CaAl2S4 (I4/m)

This crystal was modelled from CaB2S4 (I4/m) by replacing B by Al.

We optimised the atoms and lattice with plane-wave r2SCAN in our DFT code, keeping the symmetry. We then ran the hybrid HSE06 (our DFT code) on the result. For comparison we relaxed it with PBEsol (our DFT code).

Computing times, on virtual CPUs of a shared AMD EPYC server
Method | k-points | One run
r2SCAN (our DFT code) | 8×8×8 | 56 s on 1 CPU
r2SCAN (VASP) | 8×8×8 | not given
PBEsol (our DFT code) | 8×8×8 | 39 s on 1 CPU
mBEEF (VASP) | 8×8×8 | not given
HSE06 (our DFT code) | 8×8×8 | 59 s on 8 CPUs
RPA@r2SCAN (VASP) | n/a | not given
One run is the wall time to compute the 7-atom cell from scratch, at fixed geometry with those k-points, plus any analysis of its bands, orbitals and charges, which differs between methods. The RPA's time for a cell covers about twenty starts of its program, on the primitive cell and several k-meshes, which count as one run.

A machine-learned potential finds that this structure, once disturbed, distorts and gains at least 56 meV per atom. The formation energy's elemental references include the S8 molecule.

The crystal is tetragonal (I4/m). Its primitive cell in extended XYZ format, in Å:
7
Lattice="-3.753 3.753 2.9693 3.753 -3.753 2.9693 3.753 3.753 -2.9693" pbc="T T T"
Al 0 3.753 1.485
Al 3.753 0 1.485
S 2.546 1.206 0
S 1.207 2.547 2.969
S 1.206 4.96 0
S 2.547 -1.207 2.969
Ca 0 0 0

Ca has 4 S at 2.82 Å; Al has 4 S at 2.26 Å.

Property | r2SCAN | HSE06 | PBEsol
Band gap (eV) | 4.11 | 4.61 | 3.51
Formation energy (eV/atom) | −1.580 | n/a | −1.364
Volume per atom (Å³) | 23.90 | n/a | 22.78
Bulk modulus (GPa) | n/a | n/a | 24
Harmonic-mean electron mass (m_e) | 0.384 | 0.335 | 0.308
Shear modulus (GPa) | n/a | n/a | 17

In r2SCAN the gap is nearly direct; the valence edge is mainly S p. The cohesive energies that follow leave out zero-point motion and spin-orbit coupling. Auxiliary-field quantum Monte Carlo (AFQMC, in our DFT code with VASP) gives a cohesive energy of 4.61 ± 0.07 eV/atom at the r2SCAN geometry, while PBEsol gives 4.67, r2SCAN gives 4.57, Hartree-Fock gives 3.19 and the RPA on Hartree-Fock's orbitals gives 4.32.

At 0 K, PBEsol finds it unstable, with imaginary vibration at the zone centre (down to 83i cm⁻¹). The RPA's numerical error is about 5 meV per atom in a crystal with a clear gap and 15 in one without, or at times three times that, so it doesn't resolve smaller differences. In RPA@r2SCAN (VASP), at the r2SCAN geometry, this crystal's formation energy from the elements is −1.692 eV/atom.